Relaxed structures: SrLaGe4

Films of SrLaGe4 with (100) faces were cut to different thicknesses. Each has the bulk's composition, and bare surfaces. The in-plane lattice was held at the bulk's, and all atoms relaxed.

SrLaGe4 (I-4m2), relaxed in PBEsol:
{"group": "I-4m2", "cell": {"a": 4.477, "c": 14.367}, "sites": [["Ge", "4e", 0, 0, 0.4135], ["Ge", "4f", 0, 0.5, 0.1661], ["La", "2d", 0, 0.5, 0.75], ["Sr", "2a", 0, 0, 0]]}

The (100) surface of SrLaGe4 (I-4m2), 4.5 Å film, relaxed in PBEsol:
12
Lattice="14.3682 0 0 0 4.4765 0 0 0 15.2384" pbc="T T F"
Ge 2.246 0 6.244
Sr 6.956 2.238 6.171
Ge 4.729 0 6.431
Ge 13.241 2.238 6.622
La 11.115 0 6.833
Ge 1.225 2.238 7.417
Ge 8.409 0 7.821
La 3.931 2.238 8.406
Ge 6.057 0 8.616
Ge 11.913 2.238 8.807
Ge 9.43 2.238 8.995
Sr 14.14 0 9.068

The (100) surface of SrLaGe4 (I-4m2), 6.7 Å film, relaxed in PBEsol:
18
Lattice="14.3682 0 0 0 4.4765 0 0 0 17.4767" pbc="T T F"
Ge 2.349 0 6.182
Ge 13.12 2.238 6.43
Ge 4.784 0 6.469
Sr 7.038 2.238 6.611
La 10.947 0 6.827
Ge 1.205 2.238 6.919
Ge 5.864 0 8.738
Ge 8.396 0 8.738
Sr 14.323 0 8.738
La 3.659 2.238 8.738
Ge 9.662 2.238 8.738
Ge 12.116 2.238 8.738
Ge 1.205 2.238 10.557
La 10.947 0 10.65
Sr 7.038 2.238 10.865
Ge 4.784 0 11.008
Ge 13.12 2.238 11.046
Ge 2.349 0 11.294

The (100) surface of SrLaGe4 (I-4m2), 9.0 Å film, relaxed in PBEsol:
24
Lattice="14.3682 0 0 0 4.4765 0 0 0 19.7151" pbc="T T F"
Ge 2.278 0 6.071
Ge 4.694 0 6.525
Sr 6.917 2.238 6.494
Ge 13.163 2.238 6.467
La 11.066 0 6.861
Ge 1.2 2.238 7.02
Ge 8.434 0 8.223
Ge 5.98 0 8.707
La 3.622 2.238 8.775
Ge 12.063 2.238 8.761
Sr 0.01 0 8.86
Ge 9.598 2.238 8.867
Ge 2.414 0 10.848
La 10.806 0 10.94
Sr 7.194 2.238 10.855
Ge 4.879 0 10.954
Ge 13.164 2.238 11.008
Ge 1.249 2.238 11.492
Ge 8.384 0 12.695
La 3.882 2.238 12.854
Ge 5.979 0 13.248
Sr 14.101 0 13.221
Ge 11.878 2.238 13.191
Ge 9.463 2.238 13.644

The (100) surface of SrLaGe4 (I-4m2), 11.2 Å film, relaxed in PBEsol:
30
Lattice="14.3682 0 0 0 4.4765 0 0 0 21.9535" pbc="T T F"
Ge 2.314 0 6.197
Ge 4.73 0 6.544
Ge 13.114 2.238 6.502
Sr 6.962 2.238 6.629
La 11.003 0 6.914
Ge 1.196 2.238 6.857
Ge 8.416 0 8.576
Sr 0.022 0 8.804
Ge 5.936 0 8.765
La 3.617 2.238 8.79
Ge 9.587 2.238 8.827
Ge 12.017 2.238 8.803
Ge 2.415 0 10.977
Ge 4.822 0 10.977
La 10.775 0 10.977
Ge 1.308 2.238 10.977
Sr 7.209 2.238 10.977
Ge 13.207 2.238 10.977
Sr 0.022 0 13.15
Ge 9.587 2.238 13.126
Ge 5.936 0 13.188
La 3.617 2.238 13.164
Ge 12.017 2.238 13.151
Ge 8.416 0 13.378
La 11.003 0 15.04
Ge 1.196 2.238 15.096
Sr 6.962 2.238 15.325
Ge 4.73 0 15.409
Ge 13.114 2.238 15.451
Ge 2.314 0 15.756
